Relaxed structures: CuPN2

The amount of Ru in CuPN2 was varied, by putting it in place of one Cu atom in cells of 64, 40 and 16 atoms. In each cell the atoms and the lattice relaxed.

Ru substituting for Cu in CuPN2 (I-42d), 6.25% Ru, spin-polarized, relaxed in r2SCAN:
{"group": "I-4", "cell": {"a": 8.951, "c": 15.366}, "sites": [["Cu", "2b", 0, 0, 0.5], ["Cu", "4f", 0, 0.5, 0.5013], ["Cu", "8g", 0.0002, 0.7503, 0.374], ["Cu", "8g", 0.0008, 0.7552, 0.8782], ["Cu", "8g", 0.2491, 0.2507, 0.2491], ["N", "8g", 0.0819, 0.375, 0.1874], ["N", "8g", 0.0822, 0.8745, 0.6885], ["N", "8g", 0.0829, 0.8737, 0.1879], ["N", "8g", 0.0842, 0.3758, 0.6875], ["N", "8g", 0.1238, 0.1651, 0.5628], ["N", "8g", 0.1238, 0.6683, 0.5638], ["N", "8g", 0.1262, 0.6648, 0.0622], ["N", "8g", 0.1272, 0.1733, 0.0613], ["P", "2c", 0, 0.5, 0.25], ["P", "2d", 0, 0.5, 0.75], ["P", "4e", 0, 0, 0.2494], ["P", "8g", 0.0011, 0.2495, 0.626], ["P", "8g", 0.0015, 0.7491, 0.1244], ["P", "8g", 0.2466, 0.7527, 0.5011], ["Ru", "2a", 0, 0, 0]]}

Ru substituting for Cu in CuPN2 (I-42d), 6.25% Ru, spin-polarized, relaxed in PBEsol:
{"group": "I-4", "cell": {"a": 8.86, "c": 15.509}, "sites": [["Cu", "2b", 0, 0, 0.5], ["Cu", "4f", 0, 0.5, 0.5015], ["Cu", "8g", 0.0005, 0.7502, 0.3738], ["Cu", "8g", 0.0014, 0.7556, 0.8788], ["Cu", "8g", 0.249, 0.2507, 0.2488], ["N", "8g", 0.0847, 0.3746, 0.1873], ["N", "8g", 0.0856, 0.8745, 0.6885], ["N", "8g", 0.0867, 0.874, 0.188], ["N", "8g", 0.0876, 0.376, 0.6874], ["N", "8g", 0.1238, 0.1617, 0.5628], ["N", "8g", 0.1239, 0.665, 0.5639], ["N", "8g", 0.1263, 0.6611, 0.0623], ["N", "8g", 0.1273, 0.1699, 0.0612], ["P", "2c", 0, 0.5, 0.25], ["P", "2d", 0, 0.5, 0.75], ["P", "4e", 0, 0, 0.2495], ["P", "8g", 0.0012, 0.2495, 0.626], ["P", "8g", 0.002, 0.7496, 0.1242], ["P", "8g", 0.2466, 0.753, 0.5012], ["Ru", "2a", 0, 0, 0]]}

Ru substituting for Cu in CuPN2 (I-42d), 10% Ru, spin-polarized, relaxed in r2SCAN:
{"group": "I-4", "cell": {"a": 10.024, "c": 7.68}, "sites": [["Cu", "2a", 0, 0, 0], ["Cu", "8g", 0.0979, 0.3054, 0.493], ["Cu", "8g", 0.101, 0.7995, 0.7516], ["N", "8g", 0.0161, 0.1327, 0.3764], ["N", "8g", 0.033, 0.6892, 0.1272], ["N", "8g", 0.068, 0.6163, 0.6268], ["N", "8g", 0.082, 0.1679, 0.8736], ["N", "8g", 0.2175, 0.7349, 0.3768], ["P", "2b", 0, 0, 0.5], ["P", "2d", 0, 0.5, 0.75], ["P", "8g", 0.1006, 0.3002, 0.0004], ["P", "8g", 0.1014, 0.803, 0.2525], ["Ru", "2c", 0, 0.5, 0.25]]}

Ru substituting for Cu in CuPN2 (I-42d), 10% Ru, spin-polarized, relaxed in PBEsol:
{"group": "I-4", "cell": {"a": 9.92, "c": 7.753}, "sites": [["Cu", "2b", 0, 0, 0.5], ["Cu", "8g", 0.098, 0.6941, 0.9918], ["Cu", "8g", 0.1009, 0.2004, 0.2515], ["N", "8g", 0.0188, 0.866, 0.8763], ["N", "8g", 0.0344, 0.3134, 0.6275], ["N", "8g", 0.0663, 0.3808, 0.1268], ["N", "8g", 0.0793, 0.8331, 0.3739], ["N", "8g", 0.2204, 0.2632, 0.8772], ["P", "2a", 0, 0, 0], ["P", "2c", 0, 0.5, 0.25], ["P", "8g", 0.1008, 0.6993, 0.5007], ["P", "8g", 0.1016, 0.1968, 0.7526], ["Ru", "2d", 0, 0.5, 0.75]]}

Ru substituting for Cu in CuPN2 (I-42d), 25% Ru, spin-polarized, relaxed in r2SCAN:
16
Lattice="2.2252 2.2644 3.7819 -2.2252 -2.2644 3.7819 4.5785 -4.6586 0" pbc="T T T"
N 3.028 -3.472 0.916
N 1.526 -1.177 0.917
Ru 0.032 -2.297 2.302
N 3.425 -5.322 2.818
N 1.218 -3.93 2.818
N 3.377 -0.814 2.803
N 1.138 0.749 2.803
Cu 2.304 -2.325 3.757
P 4.492 -0.075 3.761
P 0.023 0.01 3.761
N 3.84 -3.516 4.698
N 0.763 -1.153 4.699
Cu 2.321 -4.626 5.633
P 4.546 -2.362 5.627
P 0.032 -2.297 5.66
Cu 4.564 -4.663 7.538

Ru substituting for Cu in CuPN2 (I-42d), 25% Ru, spin-polarized, relaxed in PBEsol:
16
Lattice="2.2065 2.1498 3.8869 -2.2065 -2.1498 3.8869 4.623 -4.5044 0" pbc="T T T"
N 3.091 -3.307 0.875
N 1.446 -1.187 1.073
P 2.259 -0.051 2.005
Ru 0.052 -2.201 2.448
N 3.423 -5.15 2.826
N 1.305 -3.756 2.826
N 3.37 -0.866 2.927
N 1.148 0.764 2.927
P 0.033 -0.099 3.804
Cu 2.454 -6.59 3.89
Cu 2.274 -2.316 3.89
N 3.844 -3.45 4.762
N 0.866 -1.065 4.96
Cu 2.364 -4.453 5.716
P 4.57 -2.303 5.681
P 2.278 -2.153 7.691
